Monoclinic RbCoMnF6 from first principles

The starting structure is that of CsCuCoF6 (Imma), with Cu replaced by Mn, and Cs replaced by Rb.

Method
VASP relaxed the atoms and the lattice in PBE+U, with PBE PAW potentials (F, Mn_pv, Co, Rb_sv), a 520 eV cutoff, Gaussian smearing of 0.05 eV, U = 3.9 eV on Mn d, U = 3.32 eV on Co d and 4×4×4 k-points along the computed cell's own vectors. r2SCAN was run once at that geometry, with no U, from the same starting spins. The spins are collinear and spin–orbit coupling is left out, so no moment has an orbital part. An atom's moment is the part within a sphere round it, so the atoms' moments needn't add up to the cell's. In a test, such moments on V to Ni lay typically 0.2 to 0.4 μB from measured ordered moments. In a test, a search of spin orders like the one below ended with antiparallel spins for three in four known antiferromagnets, and with parallel ones for seven in eight ferromagnets.

Computing times, on virtual CPUs of a shared server
Method | k-points | Work | Runs | Total CPU time
PBE+U (VASP) | 4×4×4 | 1 cell of 18 atoms, relaxed | 12 | 20 h
r2SCAN (VASP) | 4×4×4 | 1 cell of 18 atoms, fixed geometry | 1 | 4.4 h
A total includes any relaxation, mostly from another method's geometry, and further runs for band edges, spin states, other properties or references, whose cells and meshes can differ.

The relaxed crystal lies within 0.1 Å of the higher symmetry Imma. In a test of crystals so near a higher symmetry, about one in twenty had stopped over 1 meV per atom short of its minimum. The PBE+U formation energy is against the pure elements, each relaxed by the same method but with no U on Mn or Co. It includes the fitted corrections of Wang et al. (2021) that the Materials Project uses: −0.462 eV for each F, −1.668 eV for each Mn and −1.638 eV for each Co. In a test on known compounds, such values lay typically 0.05 eV per atom from measured enthalpies, and over 0.18 in one case of ten. It doesn't show whether the crystal is stable against other compounds.

Structure
The crystal is monoclinic (C2/m). Its 18-atom cell in JSON:
{"lattice_angstrom": [[-3.6499, 3.8983, 5.1138], [3.6499, -3.881, 5.1006], [3.6499, 3.881, -5.1006]], "species": ["F", "F", "F", "F", "F", "F", "F", "F", "F", "F", "F", "F", "Mn", "Mn", "Co", "Co", "Rb", "Rb"], "fractional": [[0.078, 0.83, 0.248], [0.6721, 0.4218, 0.2504], [0.0703, 0.8109, 0.6364], [0.676, 0.4343, 0.8655], [0.676, 0.8105, 0.2417], [0.0703, 0.4339, 0.2594], [0.922, 0.17, 0.752], [0.3279, 0.5782, 0.7496], [0.9297, 0.1891, 0.3636], [0.324, 0.5657, 0.1345], [0.324, 0.1895, 0.7583], [0.9297, 0.5661, 0.7406], [0.5, 0.5, 0.0], [0.0, 0.5, 0.5], [0.0, 0.5, 0.0], [0.0, 0.0, 0.5], [0.6287, 0.8772, 0.7514], [0.3713, 0.1228, 0.2486]]}

Spin moments in μB, in the same order of atoms:
PBE+U: 0.06 0.00 0.03 0.01 0.01 0.03 0.06 0.00 0.03 0.01 0.01 0.03 3.87 −3.82 2.80 2.80 0.00 0.00
r2SCAN: 0.08 0.00 0.02 0.03 0.03 0.02 0.08 0.00 0.02 0.03 0.03 0.02 3.79 −3.82 2.79 2.79 0.00 0.00

Results
Net spin moment of the 18-atom cell: PBE+U gives 6.00 μB, r2SCAN gives 6.00 μB
Formation energy: PBE+U gives −2.745 eV/atom
Volume: PBE+U gives 16.11 Å³ per atom

In PBE+U the state given has antiparallel spins that don't cancel, and a gap at the computed k-points. Its spins started with sizes of 5 μB on Mn and 4 μB on Co. The crystal was first relaxed from a start with parallel spins, and two other patterns of signs were then tried at that geometry. The lower lay 4 meV per atom of Co or Mn below the first state, so it was relaxed in its turn and is the one given. The first had parallel spins, with a net moment of 14.00 μB for this cell. So small a difference leaves the true order open. The same was done from low starting moments on Co, which ended 125 meV per atom higher, with up to 0.9 μB on Co. The relaxation kept the symmetry of the atoms and their starting spins. Any distortions of under 0.02 Å were then averaged out. The crystal started in the space group Imma and ended in C2/m. That change may belong to this one state at 0 K, and need not be seen in a sample.